Relaxed structures: RhPtSi

In RhPtSi, one Pt atom in 8 was replaced by Al, Fe or Ir. All runs used one cell of 24 atoms, in which the atoms and the lattice relaxed.

RhPtSi (F-43m), relaxed in PBEsol (VASP):
{"group": "F-43m", "cell": {"a": 5.603}, "sites": [["Pt", "4b", 0, 0, 0.5], ["Rh", "4a", 0, 0, 0], ["Si", "4d", 0.25, 0.25, 0.75]]}

RhPtSi (F-43m), relaxed in LDA (our DFT code):
{"group": "F-43m", "cell": {"a": 5.565}, "sites": [["Pt", "4b", 0, 0, 0.5], ["Rh", "4a", 0, 0, 0], ["Si", "4d", 0.25, 0.25, 0.75]]}

RhPtSi (F-43m), relaxed in r2SCAN+rVV10 (our DFT code):
{"group": "F-43m", "cell": {"a": 5.605}, "sites": [["Pt", "4b", 0, 0, 0.5], ["Rh", "4a", 0, 0, 0], ["Si", "4d", 0.25, 0.25, 0.75]]}

RhPtSi (F-43m), relaxed in HSE06 (our DFT code):
{"group": "F-43m", "cell": {"a": 5.598}, "sites": [["Pt", "4b", 0, 0, 0.5], ["Rh", "4a", 0, 0, 0], ["Si", "4d", 0.25, 0.25, 0.75]]}

RhPtSi (F-43m), relaxed in HISS (our DFT code):
{"group": "F-43m", "cell": {"a": 5.576}, "sites": [["Pt", "4b", 0, 0, 0.5], ["Rh", "4a", 0, 0, 0], ["Si", "4d", 0.25, 0.25, 0.75]]}

Al substituting for Pt in RhPtSi (F-43m), 1 in 8, relaxed in r2SCAN (our DFT code):
{"group": "F-43m", "cell": {"a": 11.25}, "sites": [["Al", "4d", 0.25, 0.25, 0.75], ["Pt", "4c", 0.25, 0.25, 0.25], ["Pt", "24f", 0, 0, 0.2485], ["Rh", "4a", 0, 0, 0], ["Rh", "4b", 0, 0, 0.5], ["Rh", "24g", 0.0084, 0.25, 0.75], ["Si", "16e", 0.1201, 0.1201, 0.6201], ["Si", "16e", 0.125, 0.125, 0.125]]}

Al substituting for Pt in RhPtSi (F-43m), 1 in 8, relaxed in PBEsol (VASP):
{"group": "F-43m", "cell": {"a": 11.216}, "sites": [["Al", "4d", 0.25, 0.25, 0.75], ["Pt", "4c", 0.25, 0.25, 0.25], ["Pt", "24f", 0, 0, 0.2484], ["Rh", "4a", 0, 0, 0], ["Rh", "4b", 0, 0, 0.5], ["Rh", "24g", 0.0081, 0.25, 0.75], ["Si", "16e", 0.12, 0.12, 0.62], ["Si", "16e", 0.1251, 0.1251, 0.1251]]}

Al substituting for Pt in RhPtSi (F-43m), 1 in 8, relaxed in LDA (our DFT code):
{"group": "F-43m", "cell": {"a": 11.14}, "sites": [["Al", "4d", 0.25, 0.25, 0.75], ["Pt", "4c", 0.25, 0.25, 0.25], ["Pt", "24f", 0, 0, 0.2483], ["Rh", "4a", 0, 0, 0], ["Rh", "4b", 0, 0, 0.5], ["Rh", "24g", 0.0081, 0.25, 0.75], ["Si", "16e", 0.1201, 0.1201, 0.6201], ["Si", "16e", 0.1251, 0.1251, 0.1251]]}

Al substituting for Pt in RhPtSi (F-43m), 1 in 8, relaxed in r2SCAN+rVV10 (our DFT code):
{"group": "F-43m", "cell": {"a": 11.221}, "sites": [["Al", "4d", 0.25, 0.25, 0.75], ["Pt", "4c", 0.25, 0.25, 0.25], ["Pt", "24f", 0, 0, 0.2485], ["Rh", "4a", 0, 0, 0], ["Rh", "4b", 0, 0, 0.5], ["Rh", "24g", 0.0082, 0.25, 0.75], ["Si", "16e", 0.1201, 0.1201, 0.6201], ["Si", "16e", 0.125, 0.125, 0.125]]}

Al substituting for Pt in RhPtSi (F-43m), 1 in 8, relaxed in HSE06 (our DFT code):
{"group": "F-43m", "cell": {"a": 11.208}, "sites": [["Al", "4d", 0.25, 0.25, 0.75], ["Pt", "4c", 0.25, 0.25, 0.25], ["Pt", "24f", 0, 0, 0.2485], ["Rh", "4a", 0, 0, 0], ["Rh", "4b", 0, 0, 0.5], ["Rh", "24g", 0.0089, 0.25, 0.75], ["Si", "16e", 0.1196, 0.1196, 0.6196], ["Si", "16e", 0.1247, 0.1247, 0.1247]]}

Al substituting for Pt in RhPtSi (F-43m), 1 in 8, relaxed in HISS (our DFT code):
{"group": "F-43m", "cell": {"a": 11.164}, "sites": [["Al", "4d", 0.25, 0.25, 0.75], ["Pt", "4c", 0.25, 0.25, 0.25], ["Pt", "24f", 0, 0, 0.2486], ["Rh", "4a", 0, 0, 0], ["Rh", "4b", 0, 0, 0.5], ["Rh", "24g", 0.0089, 0.25, 0.75], ["Si", "16e", 0.1195, 0.1195, 0.6195], ["Si", "16e", 0.1247, 0.1247, 0.1247]]}

Fe substituting for Pt in RhPtSi (F-43m), 1 in 8, spin-polarized, relaxed in r2SCAN (our DFT code):
{"group": "F-43m", "cell": {"a": 11.235}, "sites": [["Fe", "4d", 0.25, 0.25, 0.75], ["Pt", "4c", 0.25, 0.25, 0.25], ["Pt", "24f", 0, 0, 0.2487], ["Rh", "4a", 0, 0, 0], ["Rh", "4b", 0, 0, 0.5], ["Rh", "24g", 0.0066, 0.25, 0.75], ["Si", "16e", 0.122, 0.122, 0.622], ["Si", "16e", 0.1256, 0.1256, 0.1256]]}

Fe substituting for Pt in RhPtSi (F-43m), 1 in 8, spin-polarized, relaxed in PBEsol (VASP):
{"group": "F-43m", "cell": {"a": 11.181}, "sites": [["Fe", "4d", 0.25, 0.25, 0.75], ["Pt", "4c", 0.25, 0.25, 0.25], ["Pt", "24f", 0, 0, 0.2493], ["Rh", "4a", 0, 0, 0], ["Rh", "4b", 0, 0, 0.5], ["Rh", "24g", 0.004, 0.25, 0.75], ["Si", "16e", 0.1249, 0.1249, 0.6249], ["Si", "16e", 0.1254, 0.1254, 0.1254]]}

Fe substituting for Pt in RhPtSi (F-43m), 1 in 8, spin-polarized, relaxed in LDA (our DFT code) (doubtful):
{"group": "F-43m", "cell": {"a": 11.096}, "sites": [["Fe", "4d", 0.25, 0.25, 0.75], ["Pt", "4c", 0.25, 0.25, 0.25], ["Pt", "24f", 0, 0, 0.2499], ["Rh", "4a", 0, 0, 0], ["Rh", "4b", 0, 0, 0.5], ["Rh", "24g", 0.0027, 0.25, 0.75], ["Si", "16e", 0.1252, 0.1252, 0.1252], ["Si", "16e", 0.1268, 0.1268, 0.6268]]}

Fe substituting for Pt in RhPtSi (F-43m), 1 in 8, spin-polarized, relaxed in r2SCAN+rVV10 (our DFT code):
{"group": "F-43m", "cell": {"a": 11.205}, "sites": [["Fe", "4d", 0.25, 0.25, 0.75], ["Pt", "4c", 0.25, 0.25, 0.25], ["Pt", "24f", 0, 0, 0.2487], ["Rh", "4a", 0, 0, 0], ["Rh", "4b", 0, 0, 0.5], ["Rh", "24g", 0.0065, 0.25, 0.75], ["Si", "16e", 0.1221, 0.1221, 0.6221], ["Si", "16e", 0.1256, 0.1256, 0.1256]]}

Fe substituting for Pt in RhPtSi (F-43m), 1 in 8, spin-polarized, relaxed in HSE06 (our DFT code):
{"group": "F-43m", "cell": {"a": 11.2}, "sites": [["Fe", "4d", 0.25, 0.25, 0.75], ["Pt", "4c", 0.25, 0.25, 0.25], ["Pt", "24f", 0, 0, 0.2486], ["Rh", "4a", 0, 0, 0], ["Rh", "4b", 0, 0, 0.5], ["Rh", "24g", 0.0066, 0.25, 0.75], ["Si", "16e", 0.1212, 0.1212, 0.6212], ["Si", "16e", 0.1255, 0.1255, 0.1255]]}

Fe substituting for Pt in RhPtSi (F-43m), 1 in 8, spin-polarized, relaxed in HISS (our DFT code):
{"group": "F-43m", "cell": {"a": 11.157}, "sites": [["Fe", "4d", 0.25, 0.25, 0.75], ["Pt", "4c", 0.25, 0.25, 0.25], ["Pt", "24f", 0, 0, 0.2486], ["Rh", "4a", 0, 0, 0], ["Rh", "4b", 0, 0, 0.5], ["Rh", "24g", 0.0061, 0.25, 0.75], ["Si", "16e", 0.1213, 0.1213, 0.6213], ["Si", "16e", 0.1256, 0.1256, 0.1256]]}

Ir substituting for Pt in RhPtSi (F-43m), 1 in 8, relaxed in r2SCAN (our DFT code):
{"group": "F-43m", "cell": {"a": 11.233}, "sites": [["Ir", "4d", 0.25, 0.25, 0.75], ["Pt", "4c", 0.25, 0.25, 0.25], ["Pt", "24f", 0, 0, 0.2505], ["Rh", "4a", 0, 0, 0], ["Rh", "4b", 0, 0, 0.5], ["Rh", "24g", 0.0014, 0.25, 0.25], ["Si", "16e", 0.1249, 0.1249, 0.1249], ["Si", "16e", 0.1273, 0.1273, 0.6273]]}

Ir substituting for Pt in RhPtSi (F-43m), 1 in 8, relaxed in PBEsol (VASP):
{"group": "F-43m", "cell": {"a": 11.198}, "sites": [["Ir", "4d", 0.25, 0.25, 0.75], ["Pt", "4c", 0.25, 0.25, 0.25], ["Pt", "24f", 0, 0, 0.2505], ["Rh", "4a", 0, 0, 0], ["Rh", "4b", 0, 0, 0.5], ["Rh", "24g", 0.0015, 0.25, 0.25], ["Si", "16e", 0.1249, 0.1249, 0.1249], ["Si", "16e", 0.127, 0.127, 0.627]]}

Ir substituting for Pt in RhPtSi (F-43m), 1 in 8, relaxed in LDA (our DFT code):
{"group": "F-43m", "cell": {"a": 11.123}, "sites": [["Ir", "4d", 0.25, 0.25, 0.75], ["Pt", "4c", 0.25, 0.25, 0.25], ["Pt", "24f", 0, 0, 0.2505], ["Rh", "4a", 0, 0, 0], ["Rh", "4b", 0, 0, 0.5], ["Rh", "24g", 0.0015, 0.25, 0.25], ["Si", "16e", 0.1249, 0.1249, 0.1249], ["Si", "16e", 0.1271, 0.1271, 0.6271]]}

Ir substituting for Pt in RhPtSi (F-43m), 1 in 8, relaxed in r2SCAN+rVV10 (our DFT code):
{"group": "F-43m", "cell": {"a": 11.203}, "sites": [["Ir", "4d", 0.25, 0.25, 0.75], ["Pt", "4c", 0.25, 0.25, 0.25], ["Pt", "24f", 0, 0, 0.2505], ["Rh", "4a", 0, 0, 0], ["Rh", "4b", 0, 0, 0.5], ["Rh", "24g", 0.0014, 0.25, 0.25], ["Si", "16e", 0.1249, 0.1249, 0.1249], ["Si", "16e", 0.1272, 0.1272, 0.6272]]}

Ir substituting for Pt in RhPtSi (F-43m), 1 in 8, relaxed in HSE06 (our DFT code):
{"group": "F-43m", "cell": {"a": 11.188}, "sites": [["Ir", "4d", 0.25, 0.25, 0.75], ["Pt", "4c", 0.25, 0.25, 0.25], ["Pt", "24f", 0, 0, 0.2505], ["Rh", "4a", 0, 0, 0], ["Rh", "4b", 0, 0, 0.5], ["Rh", "24g", 0.0014, 0.25, 0.25], ["Si", "16e", 0.1249, 0.1249, 0.1249], ["Si", "16e", 0.1274, 0.1274, 0.6274]]}

Ir substituting for Pt in RhPtSi (F-43m), 1 in 8, relaxed in HISS (our DFT code):
{"group": "F-43m", "cell": {"a": 11.144}, "sites": [["Ir", "4d", 0.25, 0.25, 0.75], ["Pt", "4c", 0.25, 0.25, 0.25], ["Pt", "24f", 0, 0, 0.2504], ["Rh", "4a", 0, 0, 0], ["Rh", "4b", 0, 0, 0.5], ["Rh", "24g", 0.0014, 0.25, 0.25], ["Si", "16e", 0.1249, 0.1249, 0.1249], ["Si", "16e", 0.1275, 0.1275, 0.6275]]}
